Crystal record: Ca2RhGeSn (C2/m)

The starting structure is a calculated one from the Open Quantum Materials Database.

Method
Structure relaxed by r2SCAN in our DFT code. Also run on that structure: the hybrid HSE06 (our DFT code). Relaxed separately: PBEsol (our DFT code) and the machine-learned potential PET-MAD-S 1.6.

Computing times, on virtual CPUs of a shared AMD EPYC server
Method | k-points | One run
r2SCAN (our DFT code) | 7×7×3 | 97 s on 1 CPU
r2SCAN (VASP) | 7×7×3 | not given
PBEsol (our DFT code) | 7×7×3 | 62 s on 1 CPU
r2SCAN+D3(BJ) (our DFT code) | 7×7×3 | 67 s on 1 CPU
HSE06 (our DFT code) | 7×7×3 | 74 s on 6 CPUs
HSEsol (our DFT code) | 7×7×3 | 60 s on 6 CPUs
PET-MAD-S 1.6 | n/a | under 1 s on 1 CPU
One run is the wall time to compute the 10-atom cell from scratch, at fixed geometry with those k-points, plus any analysis of its bands, orbitals and charges, which differs between methods.

HSE06 tends to make a metal's bands too wide and its moments too large, so a GGA is often nearer to measurement. The density of states is a broadened average over interpolated bands, and can be 20% or more from the value at the Fermi level itself.

Structure
{"space_group": "C2/m (No. 12)", "abc_angstrom": [11.219, 4.421, 10.854], "angles": [90, 119.19, 90], "sites": [["Ca", "4i", 0.0006, 0, 0.1609], ["Ca", "4i", 0.1901, 0, 0.6169], ["Ge", "4i", 0.6578, 0, 0.0663], ["Rh", "4i", 0.2691, 0, 0.1129], ["Sn", "4i", 0.5097, 0, 0.3705]]}

Properties
Formation energy (eV/atom): r2SCAN gives −0.781, PBEsol gives −0.745, PET-MAD-S 1.6 gives −0.773
Volume per atom (Å³): r2SCAN gives 23.50, PBEsol gives 22.84, PET-MAD-S 1.6 gives 23.62
Bulk modulus (GPa): PBEsol gives 62, PET-MAD-S 1.6 gives 57
Density of states at E_F (states/eV per atom): r2SCAN gives 0.39, HSE06 gives 0.31, PBEsol gives 0.44
Shear modulus (GPa): PBEsol gives 37, PET-MAD-S 1.6 gives 32
Debye temperature from elasticity (K): PBEsol gives 303, PET-MAD-S 1.6 gives 287
Highest phonon at Γ (cm⁻¹): PBEsol gives 236, PET-MAD-S 1.6 gives 230

It has no band gap in r2SCAN. It has none in HSE06 or HSEsol either.

Stability
At 0 K, PBEsol finds no imaginary vibration at the zone centre.